Relaxed structures: Sc2MgO4

In Sc2MgO4, every O atom was replaced by S or Se. Each began in the structure of Sc2MgO4, and the atoms and the lattice relaxed within its symmetry.

Sc2MgO4 (R3m), relaxed in LDA (VASP):
{"group": "R3m", "cell": {"a": 3.356, "c": 25.253}, "sites": [["Mg", "3a", 0, 0, 0.7812], ["O", "3a", 0, 0, 0.1307], ["O", "3a", 0, 0, 0.2945], ["O", "3a", 0, 0, 0.7032], ["O", "3a", 0, 0, 0.8749], ["Sc", "3a", 0, 0, 0.0015], ["Sc", "3a", 0, 0, 0.214]]}

Sc2MgO4 (R3m), relaxed in SCAN+rVV10 (VASP):
{"group": "R3m", "cell": {"a": 3.388, "c": 25.501}, "sites": [["Mg", "3a", 0, 0, 0.2189], ["O", "3a", 0, 0, 0.1254], ["O", "3a", 0, 0, 0.2964], ["O", "3a", 0, 0, 0.7056], ["O", "3a", 0, 0, 0.8696], ["Sc", "3a", 0, 0, 0.786], ["Sc", "3a", 0, 0, 0.9981]]}

Sc2MgO4 (R3m), relaxed in r2SCAN+D3(BJ)-ATM (our DFT code):
{"group": "R3m", "cell": {"a": 3.382, "c": 25.559}, "sites": [["Mg", "3a", 0, 0, 0.219], ["O", "3a", 0, 0, 0.1247], ["O", "3a", 0, 0, 0.2965], ["O", "3a", 0, 0, 0.7058], ["O", "3a", 0, 0, 0.8692], ["Sc", "3a", 0, 0, 0.7861], ["Sc", "3a", 0, 0, 0.9987]]}

Sc2MgS4 (R3m), relaxed in r2SCAN (our DFT code):
{"group": "R3m", "cell": {"a": 4.113, "c": 32.562}, "sites": [["Mg", "3a", 0, 0, 0.7791], ["S", "3a", 0, 0, 0.1332], ["S", "3a", 0, 0, 0.2932], ["S", "3a", 0, 0, 0.7033], ["S", "3a", 0, 0, 0.8793], ["Sc", "3a", 0, 0, 0.2133], ["Sc", "3a", 0, 0, 0.9986]]}

Sc2MgS4 (R3m), relaxed in PBEsol (our DFT code):
{"group": "R3m", "cell": {"a": 4.092, "c": 32.167}, "sites": [["Mg", "3a", 0, 0, 0.7793], ["S", "3a", 0, 0, 0.1334], ["S", "3a", 0, 0, 0.2934], ["S", "3a", 0, 0, 0.7026], ["S", "3a", 0, 0, 0.8795], ["Sc", "3a", 0, 0, 0.2135], ["Sc", "3a", 0, 0, 0.9983]]}

Sc2MgS4 (R3m), relaxed in LDA (VASP):
{"group": "R3m", "cell": {"a": 4.057, "c": 31.902}, "sites": [["Mg", "3a", 0, 0, 0.2208], ["S", "3a", 0, 0, 0.1205], ["S", "3a", 0, 0, 0.2973], ["S", "3a", 0, 0, 0.7066], ["S", "3a", 0, 0, 0.8667], ["Sc", "3a", 0, 0, 0.0017], ["Sc", "3a", 0, 0, 0.7865]]}

Sc2MgS4 (R3m), relaxed in HSE06 (VASP):
{"group": "R3m", "cell": {"a": 4.119, "c": 32.404}, "sites": [["Mg", "3a", 0, 0, 0.7794], ["S", "3a", 0, 0, 0.133], ["S", "3a", 0, 0, 0.2934], ["S", "3a", 0, 0, 0.7032], ["S", "3a", 0, 0, 0.879], ["Sc", "3a", 0, 0, 0.2133], ["Sc", "3a", 0, 0, 0.9987]]}

Sc2MgSe4 (R3m), relaxed in PBEsol (our DFT code):
{"group": "R3m", "cell": {"a": 4.275, "c": 34.093}, "sites": [["Mg", "3a", 0, 0, 0.222], ["Sc", "3a", 0, 0, 0.0023], ["Sc", "3a", 0, 0, 0.7874], ["Se", "3a", 0, 0, 0.1176], ["Se", "3a", 0, 0, 0.2976], ["Se", "3a", 0, 0, 0.707], ["Se", "3a", 0, 0, 0.8661]]}

Sc2MgSe4 (R3m), relaxed in LDA (VASP):
{"group": "R3m", "cell": {"a": 4.232, "c": 33.887}, "sites": [["Mg", "3a", 0, 0, 0.7776], ["Sc", "3a", 0, 0, 0.2122], ["Sc", "3a", 0, 0, 0.9975], ["Se", "3a", 0, 0, 0.1339], ["Se", "3a", 0, 0, 0.2929], ["Se", "3a", 0, 0, 0.7024], ["Se", "3a", 0, 0, 0.8835]]}

Sc2MgSe4 (R3m), relaxed in SCAN+rVV10 (VASP):
{"group": "R3m", "cell": {"a": 4.288, "c": 34.312}, "sites": [["Mg", "3a", 0, 0, 0.7784], ["Sc", "3a", 0, 0, 0.2125], ["Sc", "3a", 0, 0, 0.9985], ["Se", "3a", 0, 0, 0.1332], ["Se", "3a", 0, 0, 0.2929], ["Se", "3a", 0, 0, 0.7035], ["Se", "3a", 0, 0, 0.8808]]}

Sc2MgSe4 (R3m), relaxed in r2SCAN+D3(BJ)-ATM (our DFT code):
{"group": "R3m", "cell": {"a": 4.284, "c": 34.28}, "sites": [["Mg", "3a", 0, 0, 0.7783], ["Sc", "3a", 0, 0, 0.2127], ["Sc", "3a", 0, 0, 0.9982], ["Se", "3a", 0, 0, 0.1335], ["Se", "3a", 0, 0, 0.2929], ["Se", "3a", 0, 0, 0.7033], ["Se", "3a", 0, 0, 0.8811]]}

Sc2MgSe4 (R3m), relaxed in HSE06 (VASP):
{"group": "R3m", "cell": {"a": 4.31, "c": 34.268}, "sites": [["Mg", "3a", 0, 0, 0.7786], ["Sc", "3a", 0, 0, 0.2129], ["Sc", "3a", 0, 0, 0.9983], ["Se", "3a", 0, 0, 0.1334], ["Se", "3a", 0, 0, 0.2932], ["Se", "3a", 0, 0, 0.7031], ["Se", "3a", 0, 0, 0.8806]]}
